Relaxed structures: Zr3VSe8

Sheets with different numbers of (0001) layers were taken from layered Zr3VSe8, stacked as in the bulk. Each sheet stands free in vacuum, and its atoms and in-plane lattice relaxed.

A sheet of Zr3VSe8 (R-3m), 1 layer, spin-polarized, relaxed in rVV10:
12
Lattice="7.4597 0 0 -3.7298 6.4603 0 0 0 16.2808" pbc="T T F"
Se 1.865 1.077 6.496
Se 5.595 1.173 6.562
Se -0.083 4.259 6.562
Se 3.813 4.259 6.562
Zr 0 0 8.14
Zr 3.73 0 8.14
V -1.865 3.23 8.14
Zr 1.865 3.23 8.14
Se -0.083 2.202 9.719
Se 3.813 2.202 9.719
Se -1.865 5.287 9.719
Se 1.865 5.384 9.785

A sheet of Zr3VSe8 (R-3m), 2 layers, spin-polarized, relaxed in rVV10:
24
Lattice="7.4625 0 0 -3.7312 6.4627 0 0 0 22.6058" pbc="T T F"
Se 1.866 1.077 6.481
Se 5.597 1.182 6.554
Se -0.091 4.256 6.554
Se 3.822 4.256 6.554
Zr 1.866 3.236 8.116
Zr 0.004 6.46 8.116
Zr 3.727 6.46 8.116
V -1.866 3.231 8.173
Se -0.075 2.198 9.711
Se 3.806 2.198 9.711
Se -1.866 5.299 9.711
Se 1.866 5.386 9.766
Se -1.866 3.231 12.84
Se 1.866 3.318 12.895
Se 0.075 6.419 12.895
Se 3.656 6.419 12.895
V 1.866 5.386 14.433
Zr -0.004 2.157 14.49
Zr 3.735 2.157 14.49
Zr -1.866 5.381 14.49
Se 5.597 0.972 16.052
Se 1.866 1.077 16.125
Se 0.091 4.361 16.052
Se 3.64 4.361 16.052
